Relaxed structures: Cr3Pt12Al

In Cr3Pt12Al, every Cr atom was replaced by Fe or Mo. Each began in the structure of Cr3Pt12Al, and the atoms and the lattice relaxed within its symmetry.

Cr3Pt12Al (P4/mmm), spin-polarized, relaxed in r2SCAN (VASP):
{"group": "P4/mmm", "cell": {"a": 3.9, "c": 15.579}, "sites": [["Al", "1b", 0, 0, 0.5], ["Cr", "1a", 0, 0, 0], ["Cr", "2g", 0, 0, 0.2489], ["Pt", "1c", 0.5, 0.5, 0], ["Pt", "1d", 0.5, 0.5, 0.5], ["Pt", "2h", 0.5, 0.5, 0.2508], ["Pt", "4i", 0, 0.5, 0.125], ["Pt", "4i", 0, 0.5, 0.3761]]}

Fe3Pt12Al (P4/mmm), spin-polarized, not the ground state, relaxed in r2SCAN (VASP):
{"group": "P4/mmm", "cell": {"a": 3.895, "c": 15.544}, "sites": [["Al", "1b", 0, 0, 0.5], ["Fe", "1a", 0, 0, 0], ["Fe", "2g", 0, 0, 0.2508], ["Pt", "1c", 0.5, 0.5, 0], ["Pt", "1d", 0.5, 0.5, 0.5], ["Pt", "2h", 0.5, 0.5, 0.2498], ["Pt", "4i", 0, 0.5, 0.125], ["Pt", "4i", 0, 0.5, 0.3746]]}

Mo3Pt12Al (P4/mmm), spin-polarized, relaxed in r2SCAN (VASP) (doubtful):
{"group": "P4/mmm", "cell": {"a": 3.938, "c": 15.751}, "sites": [["Al", "1b", 0, 0, 0.5], ["Mo", "1a", 0, 0, 0], ["Mo", "2g", 0, 0, 0.2524], ["Pt", "1c", 0.5, 0.5, 0], ["Pt", "1d", 0.5, 0.5, 0.5], ["Pt", "2h", 0.5, 0.5, 0.2516], ["Pt", "4i", 0, 0.5, 0.1266], ["Pt", "4i", 0, 0.5, 0.3758]]}

Mo3Pt12Al (P4/mmm), held on the lattice of Cr3Pt12Al, spin-polarized, relaxed in PBEsol (our DFT code):
{"group": "P4/mmm", "cell": {"a": 3.866, "c": 15.458}, "sites": [["Al", "1b", 0, 0, 0.5], ["Mo", "1a", 0, 0, 0], ["Mo", "2g", 0, 0, 0.2524], ["Pt", "1c", 0.5, 0.5, 0], ["Pt", "1d", 0.5, 0.5, 0.5], ["Pt", "2h", 0.5, 0.5, 0.2511], ["Pt", "4i", 0, 0.5, 0.126], ["Pt", "4i", 0, 0.5, 0.3754]]}

Mo3Pt12Al (P4/mmm), held on the lattice of Cr3Pt12Al, spin-polarized, relaxed in r2SCAN (VASP) (doubtful):
{"group": "P4/mmm", "cell": {"a": 3.9, "c": 15.58}, "sites": [["Al", "1b", 0, 0, 0.5], ["Mo", "1a", 0, 0, 0], ["Mo", "2g", 0, 0, 0.2525], ["Pt", "1c", 0.5, 0.5, 0], ["Pt", "1d", 0.5, 0.5, 0.5], ["Pt", "2h", 0.5, 0.5, 0.2518], ["Pt", "4i", 0, 0.5, 0.1266], ["Pt", "4i", 0, 0.5, 0.3762]]}
